Trigonal HfZrMoS6 from first principles

This crystal was built from HfTi2S6 (P-31m) by replacing Ti by Zr, then replacing 50% of the Zr by Mo in an ordered pattern, then rearranging the Mo and Hf atoms into a pattern of space group P-31c.

VASP relaxed the cell in r2SCAN+D3(BJ), with PBE PAW potentials (S, Zr_sv, Mo_sv, Hf_pv), a 450 eV cutoff, Gaussian smearing of 0.1 eV. A copy was also relaxed with rev-vdW-DF2 (VASP).

Computing times, on virtual CPUs of a shared Intel Xeon server
Method | k-points | One run
r2SCAN+D3(BJ) (VASP) | 6×6×3 | not given
r2SCAN+D3(BJ) (GPAW) | 6×6×3 | 17 min on 8 CPUs
rev-vdW-DF2 (VASP) | 6×6×3 | not given
HSE06+D3(BJ) (VASP) | 3×3×2 | not given
PBEsol+DMFT (w2dynamics) | 6×6×4 | not given
One run is the wall time to compute the 18-atom cell from scratch, at fixed geometry with those k-points, plus any analysis of its bands, orbitals and charges, which differs between methods. DMFT's k-points and times are for primitive cells, which can have fewer atoms, and one run covers its bands and all the iterations of its loop.

r2SCAN+D3(BJ) tends to overstate a metal's moments. The formation energy's elemental references include the S8 molecule. The density of states is a broadened average over interpolated bands, and can be 20% or more from the value at the Fermi level itself. Bulk HfZrMoS6 (P-31c order) was computed with parallel spins. At its relaxed geometry under rev-vdW-DF2, one antiparallel start ends about 15 meV per magnetic atom higher, and no other order was tried. That test may not hold for r2SCAN+D3(BJ), which finds much larger moments.

The crystal is trigonal (P-31c). Its primitive cell in POSCAR format:
HfZrMoS6
1.0
6.1403 0 0
-3.0702 5.3177 0
0 0 11.5982
S Mo Hf Zr
12 2 2 2
Direct
0.3348 0.9842 0.1257
0.3276 0.9913 0.6257
0.6789 0.9913 0.3743
0.6646 0.9842 0.8743
0.0158 0.3354 0.1257
0.0087 0.3211 0.6257
0.0087 0.6724 0.3743
0.0158 0.6652 0.8743
0.6646 0.6652 0.1257
0.6789 0.6724 0.6257
0.3276 0.3211 0.3743
0.3348 0.3354 0.8743
0.3384 0.6616 0
0.0051 0.9949 0.5
0.3384 0.6616 0.5
0.0051 0.9949 0
0.6717 0.3283 0
0.6717 0.3283 0.5

Method | Formation energy (eV/atom) | Spin moment per atom (μB) | Volume per atom (Å³) | Density of states within 0.4 eV of E_F (states/eV per atom)
r2SCAN+D3(BJ) | −1.443 | 0.22 | 21.04 | 0.33
rev-vdW-DF2 | −1.316 | 0.17 | 20.41 | 0.50

It has no band gap in r2SCAN+D3(BJ), and the states at the Fermi level are mainly Mo d and S p. Dynamical mean-field theory (PBEsol+DMFT in w2dynamics; U = 3.2 eV and J = 0.53 eV on Mo d; a static U of 3 eV on S p) describes the paramagnet at 600 K. Such results depend on U and J, and some true Mott insulators stay metals. The paramagnet is a bad metal, in which d electrons of Mo scatter too strongly to form quasiparticles, so it has no mass enhancement. It has unscreened d moments of up to 1.4 μB.